Relaxed structures: HfZrCSi

In HfZrCSi, every C atom was replaced by B or Ge. Each began in the structure of HfZrCSi, and the atoms and the lattice relaxed within its symmetry.

HfZrCSi (P4/mmm), relaxed in LDA (Quantum ESPRESSO):
{"group": "P4/mmm", "cell": {"a": 3.507, "c": 4.985}, "sites": [["C", "1b", 0, 0, 0.5], ["Hf", "1a", 0, 0, 0], ["Si", "1c", 0.5, 0.5, 0], ["Zr", "1d", 0.5, 0.5, 0.5]]}

HfZrCSi (P4/mmm), relaxed in AM05 (SIESTA):
{"group": "P4/mmm", "cell": {"a": 3.531, "c": 5.021}, "sites": [["C", "1b", 0, 0, 0.5], ["Hf", "1a", 0, 0, 0], ["Si", "1c", 0.5, 0.5, 0], ["Zr", "1d", 0.5, 0.5, 0.5]]}

HfZrBSi (P4/mmm), relaxed in LDA (Quantum ESPRESSO):
{"group": "P4/mmm", "cell": {"a": 3.571, "c": 5.057}, "sites": [["B", "1b", 0, 0, 0.5], ["Hf", "1a", 0, 0, 0], ["Si", "1c", 0.5, 0.5, 0], ["Zr", "1d", 0.5, 0.5, 0.5]]}

HfZrBSi (P4/mmm), relaxed in r2SCAN (our DFT code):
{"group": "P4/mmm", "cell": {"a": 3.627, "c": 5.145}, "sites": [["B", "1b", 0, 0, 0.5], ["Hf", "1a", 0, 0, 0], ["Si", "1c", 0.5, 0.5, 0], ["Zr", "1d", 0.5, 0.5, 0.5]]}

HfZrBSi (P4/mmm), relaxed in AM05 (SIESTA):
{"group": "P4/mmm", "cell": {"a": 3.595, "c": 5.092}, "sites": [["B", "1b", 0, 0, 0.5], ["Hf", "1a", 0, 0, 0], ["Si", "1c", 0.5, 0.5, 0], ["Zr", "1d", 0.5, 0.5, 0.5]]}

HfZrGeSi (P4/mmm), relaxed in LDA (Quantum ESPRESSO):
{"group": "P4/mmm", "cell": {"a": 3.758, "c": 5.309}, "sites": [["Ge", "1b", 0, 0, 0.5], ["Hf", "1a", 0, 0, 0], ["Si", "1c", 0.5, 0.5, 0], ["Zr", "1d", 0.5, 0.5, 0.5]]}

HfZrGeSi (P4/mmm), relaxed in r2SCAN (our DFT code):
{"group": "P4/mmm", "cell": {"a": 3.826, "c": 5.405}, "sites": [["Ge", "1b", 0, 0, 0.5], ["Hf", "1a", 0, 0, 0], ["Si", "1c", 0.5, 0.5, 0], ["Zr", "1d", 0.5, 0.5, 0.5]]}

HfZrGeSi (P4/mmm), relaxed in AM05 (SIESTA):
{"group": "P4/mmm", "cell": {"a": 3.789, "c": 5.352}, "sites": [["Ge", "1b", 0, 0, 0.5], ["Hf", "1a", 0, 0, 0], ["Si", "1c", 0.5, 0.5, 0], ["Zr", "1d", 0.5, 0.5, 0.5]]}

HfZrBSi (P4/mmm), held on the lattice of HfZrCSi, relaxed in PBEsol (our DFT code):
{"group": "P4/mmm", "cell": {"a": 3.529, "c": 5.024}, "sites": [["B", "1b", 0, 0, 0.5], ["Hf", "1a", 0, 0, 0], ["Si", "1c", 0.5, 0.5, 0], ["Zr", "1d", 0.5, 0.5, 0.5]]}

HfZrBSi (P4/mmm), held on the lattice of HfZrCSi, relaxed in LDA (Quantum ESPRESSO):
{"group": "P4/mmm", "cell": {"a": 3.507, "c": 4.986}, "sites": [["B", "1b", 0, 0, 0.5], ["Hf", "1a", 0, 0, 0], ["Si", "1c", 0.5, 0.5, 0], ["Zr", "1d", 0.5, 0.5, 0.5]]}

HfZrBSi (P4/mmm), held on the lattice of HfZrCSi, relaxed in r2SCAN (our DFT code):
{"group": "P4/mmm", "cell": {"a": 3.558, "c": 5.078}, "sites": [["B", "1b", 0, 0, 0.5], ["Hf", "1a", 0, 0, 0], ["Si", "1c", 0.5, 0.5, 0], ["Zr", "1d", 0.5, 0.5, 0.5]]}

HfZrBSi (P4/mmm), held on the lattice of HfZrCSi, relaxed in AM05 (SIESTA):
{"group": "P4/mmm", "cell": {"a": 3.531, "c": 5.021}, "sites": [["B", "1b", 0, 0, 0.5], ["Hf", "1a", 0, 0, 0], ["Si", "1c", 0.5, 0.5, 0], ["Zr", "1d", 0.5, 0.5, 0.5]]}
